Relaxed structures: TaS2

The amount of I in TaS2 was varied, by putting it in place of one S atom in cells of 27, 12 and 6 atoms. In each cell the atoms and the lattice relaxed.

I substituting for S in TaS2 (P-3m1), 5.56% I, relaxed in r2SCAN+rVV10 (our DFT code):
{"group": "R3m", "cell": {"a": 10.119, "c": 18.665}, "sites": [["I", "3a", 0, 0, 0.6621], ["S", "3a", 0, 0, 0.0423], ["S", "3a", 0, 0, 0.3648], ["S", "9b", 0.1031, 0.5515, 0.1885], ["S", "9b", 0.1095, 0.219, 0.8678], ["S", "9b", 0.1111, 0.2221, 0.191], ["S", "18c", 0.0003, 0.3322, 0.3639], ["Ta", "9b", 0.1973, 0.0986, 0.7773], ["Ta", "9b", 0.2106, 0.4212, 0.7793], ["Ta", "9b", 0.221, 0.4421, 0.112]]}

I substituting for S in TaS2 (P-3m1), 5.56% I, relaxed in rVV10 (our DFT code):
{"group": "R3m", "cell": {"a": 10.241, "c": 18.589}, "sites": [["I", "3a", 0, 0, 0.6613], ["S", "3a", 0, 0, 0.0412], ["S", "3a", 0, 0, 0.3629], ["S", "9b", 0.1039, 0.5519, 0.1896], ["S", "9b", 0.1096, 0.2191, 0.8699], ["S", "9b", 0.1111, 0.5555, 0.859], ["S", "18c", 0.0007, 0.3326, 0.3622], ["Ta", "9b", 0.1988, 0.0994, 0.7781], ["Ta", "9b", 0.2104, 0.4208, 0.7793], ["Ta", "9b", 0.2206, 0.4413, 0.1114]]}

I substituting for S in TaS2 (P-3m1), 5.56% I, relaxed in vdW-DF2 (SIESTA):
{"group": "R3m", "cell": {"a": 10.507, "c": 19.385}, "sites": [["I", "3a", 0, 0, 0.6595], ["S", "3a", 0, 0, 0.0446], ["S", "3a", 0, 0, 0.3688], ["S", "9b", 0.1024, 0.5512, 0.1857], ["S", "9b", 0.1106, 0.2212, 0.8662], ["S", "9b", 0.1109, 0.5554, 0.8552], ["S", "18c", 0.0003, 0.3321, 0.3667], ["Ta", "9b", 0.1903, 0.0951, 0.7771], ["Ta", "9b", 0.2094, 0.4188, 0.778], ["Ta", "9b", 0.2205, 0.4411, 0.1136]]}

I substituting for S in TaS2 (P-3m1), 12.5% I, relaxed in r2SCAN+rVV10 (our DFT code):
{"group": "P3m1", "cell": {"a": 6.923, "c": 6.106}, "sites": [["I", "1c", "2/3", "1/3", 0.2803], ["S", "1a", 0, 0, 0.7051], ["S", "3d", 0.1694, 0.3387, 0.2486], ["S", "3d", 0.502, 0.004, 0.7742], ["Ta", "1b", "1/3", "2/3", 0.9876], ["Ta", "3d", 0.2785, 0.1393, 0.9939]]}

I substituting for S in TaS2 (P-3m1), 12.5% I, relaxed in rVV10 (our DFT code):
{"group": "P3m1", "cell": {"a": 7.007, "c": 6.107}, "sites": [["I", "1b", "1/3", "2/3", 0.2856], ["S", "1c", "2/3", "1/3", 0.7009], ["S", "3d", 0.1688, 0.3377, 0.7711], ["S", "3d", 0.3282, 0.1641, 0.2519], ["Ta", "1a", 0, 0, 0.9867], ["Ta", "3d", 0.5272, 0.0544, 0.9936]]}

I substituting for S in TaS2 (P-3m1), 12.5% I, relaxed in vdW-DF2 (SIESTA):
{"group": "P3m1", "cell": {"a": 7.217, "c": 6.329}, "sites": [["I", "1c", "2/3", "1/3", 0.2802], ["S", "1a", 0, 0, 0.7119], ["S", "3d", 0.1705, 0.341, 0.2397], ["S", "3d", 0.5019, 0.0039, 0.7823], ["Ta", "1b", "1/3", "2/3", 0.9684], ["Ta", "3d", 0.2711, 0.1355, 0.9989]]}

I substituting for S in TaS2 (P-3m1), 25% I, relaxed in r2SCAN+rVV10 (our DFT code):
6
Lattice="3.4461 0 0 -1.723 2.9844 0 0 0 12.487" pbc="T T T"
I 0 1.99 1.702
S 1.723 0.995 4.893
Ta 0 0 6.384
S 0 1.99 7.862
S 1.723 0.995 10.728
Ta 0 0 12.134

I substituting for S in TaS2 (P-3m1), 25% I, relaxed in rVV10 (our DFT code):
6
Lattice="3.4903 0 0 -1.7452 3.0227 0 0 0 12.5215" pbc="T T T"
I 0 2.015 1.737
S 1.745 1.008 4.894
Ta 0 0 6.404
S 0 2.015 7.901
S 1.745 1.008 10.731
Ta 0 0 12.158

I substituting for S in TaS2 (P-3m1), 25% I, relaxed in LDA (ABINIT):
6
Lattice="3.3559 0 0 -1.6779 2.9063 0 0 0 12.213" pbc="T T T"
I 0 1.938 1.695
S 1.678 0.969 4.757
Ta 0 0 6.267
S 0 1.938 7.766
S 1.678 0.969 10.402
Ta 0 0 11.857

I substituting for S in TaS2 (P-3m1), 25% I, relaxed in vdW-DF2 (SIESTA):
6
Lattice="3.6181 0 0 -1.809 3.1334 0 0 0 12.8727" pbc="T T T"
I 0 2.089 1.728
S 1.809 1.044 5.108
Ta 0 0 6.588
S 0 2.089 8.055
S 1.809 1.044 11.118
Ta 0 0 12.457
